Relaxed structures: SrZn2As2

Films of SrZn2As2 with (11-20) faces were cut to different thicknesses. Each has the bulk's composition, and bare surfaces. Indices refer to the conventional cell of the ordered crystal (P-3m1). The in-plane lattice was held at the bulk's, and all atoms relaxed.

The (11-20) surface of SrZn2As2 (P-3m1), 4.3 Å film, relaxed in PBE (GPAW):
10
Lattice="7.3123 0 0 0 7.3719 0 0 0 15.1305" pbc="T T F"
As 5.348 1.205 6.378
As 1.965 6.167 6.378
Sr 0 3.686 6.655
Zn 2.827 1.045 6.939
Zn 4.485 6.327 6.939
Zn 4.485 2.641 8.191
Zn 2.827 4.731 8.191
Sr 0 0 8.475
As 1.965 2.481 8.753
As 5.348 4.891 8.753

The (11-20) surface of SrZn2As2 (P-3m1), 6.4 Å film, relaxed in PBE (GPAW):
15
Lattice="7.3123 0 0 0 7.3719 0 0 0 17.2609" pbc="T T F"
As 5.267 1.246 6.37
As 2.045 6.126 6.37
Sr 0 3.686 6.459
Zn 2.848 1.06 6.882
Zn 4.465 6.311 6.882
Sr 0 0 8.63
Zn 4.786 2.303 8.63
As 1.879 2.588 8.63
As 5.433 4.784 8.63
Zn 2.526 5.069 8.63
Zn 2.848 1.06 10.379
Zn 4.465 6.311 10.379
Sr 0 3.686 10.802
As 5.267 1.246 10.891
As 2.045 6.126 10.891

The (11-20) surface of SrZn2As2 (P-3m1), 8.5 Å film, relaxed in PBE (GPAW):
20
Lattice="7.3123 0 0 0 7.3719 0 0 0 19.3914" pbc="T T F"
As 5.259 1.265 6.379
As 2.053 6.107 6.379
Sr 0 3.686 6.548
Zn 2.839 1.051 6.877
Zn 4.473 6.321 6.877
Sr 0 0 8.471
Zn 4.655 2.4 8.579
Zn 2.657 4.972 8.579
As 1.934 2.524 8.654
As 5.378 4.848 8.654
As 5.378 1.162 10.737
As 1.934 6.21 10.737
Zn 2.657 1.286 10.812
Zn 4.655 6.086 10.812
Sr 0 3.686 10.92
Zn 4.473 2.635 12.515
Zn 2.839 4.737 12.515
Sr 0 0 12.843
As 2.053 2.421 13.012
As 5.259 4.951 13.012
